Relaxed structures: NbMoSe3Te

In NbMoSe3Te, a fraction x of the Nb atoms was replaced by V. Every composition used one cell of 12 atoms with 2 of these sites, and the atoms and the lattice relaxed.

NbMoSe3Te (Imm2), relaxed in rev-vdW-DF2 (VASP):
{"group": "Imm2", "cell": {"a": 3.434, "b": 26.353, "c": 5.945}, "sites": [["Mo", "4d", 0, 0.2502, 0.6631], ["Nb", "2a", 0, 0, 0.3298], ["Nb", "2b", 0, 0.5, 0.3441], ["Se", "4d", 0, 0.063, 0.6687], ["Se", "4d", 0, 0.189, 0.3308], ["Se", "4d", 0, 0.435, 0.6715], ["Te", "4d", 0, 0.3211, 0.3289]]}

NbVMo2Se6Te2 (Imm2), spin-polarized, relaxed in rev-vdW-DF2 (VASP):
{"group": "Imm2", "cell": {"a": 3.409, "b": 26.333, "c": 5.89}, "sites": [["Mo", "4d", 0, 0.2502, 0.6595], ["Nb", "2a", 0, 0, 0.3387], ["Se", "4d", 0, 0.0609, 0.6818], ["Se", "4d", 0, 0.1885, 0.3271], ["Se", "4d", 0, 0.4367, 0.6656], ["Te", "4d", 0, 0.3215, 0.3252], ["V", "2b", 0, 0.5, 0.3429]]}

VMoSe3Te (Imm2), spin-polarized, relaxed in rev-vdW-DF2 (VASP):
{"group": "Imm2", "cell": {"a": 3.37, "b": 26.275, "c": 5.83}, "sites": [["Mo", "4d", 0, 0.2502, 0.3344], ["Se", "4d", 0, 0.0599, 0.3333], ["Se", "4d", 0, 0.1878, 0.6669], ["Se", "4d", 0, 0.4397, 0.3317], ["Te", "4d", 0, 0.3223, 0.6679], ["V", "2a", 0, 0, 0.6667], ["V", "2b", 0, 0.5, 0.665]]}
